Crystal record: Nb4SiC5 (R3m)

This crystal was derived from Ge4SiC5 (R3m; itself made from C by substitution) by replacing Ge by Nb.

r2SCAN+rVV10: meta-GGA DFT (VASP), gave the structure

Computing times, on virtual CPUs of a shared Intel Xeon server
Method | k-points | One run
r2SCAN+rVV10 (VASP) | 11×11×11 | 4.1 min on 6 CPUs
MS1 (VASP) | 11×11×11 | 6 min on 4 CPUs
LAK (VASP) | 11×11×11 | 7.4 min on 4 CPUs
One run is the wall time to compute the 10-atom cell from scratch, at fixed geometry with those k-points, plus any analysis of its bands, orbitals and charges, which differs between methods.

An atom moved by 1.0 Å as the cell relaxed, so its bonds may not be those that it was built with. A machine-learned potential finds that this structure, once disturbed, distorts and gains at least 428 meV per atom. The formation energy's elemental references include diamond-cubic C. The density of states is a broadened average over interpolated bands, and can be 20% or more from the value at the Fermi level itself.

Method | Formation energy (eV/atom) | Volume per atom (Å³) | Density of states at E_F (states/eV per atom)
r2SCAN+rVV10 | 0.358 | 12.61 | 0.63

It has no band gap in r2SCAN+rVV10, and the states at the Fermi level are mainly Nb d.

In r2SCAN+rVV10 it is unstable against its elements.

Trigonal, R3m (No. 160, hexagonal axes), with a = 3.090 Å, c = 45.781 Å
C 3a (0, 0, 0.6461), 3a (0, 0, 0.6166), 3a (0, 0, 0.2126), 3a (0, 0, 0.3743), 3a (0, 0, 0.0565)
Si 3a (0, 0, 0.8001)
Nb 3a (0, 0, 0.0089), 3a (0, 0, 0.2563), 3a (0, 0, 0.8571), 3a (0, 0, 0.4214)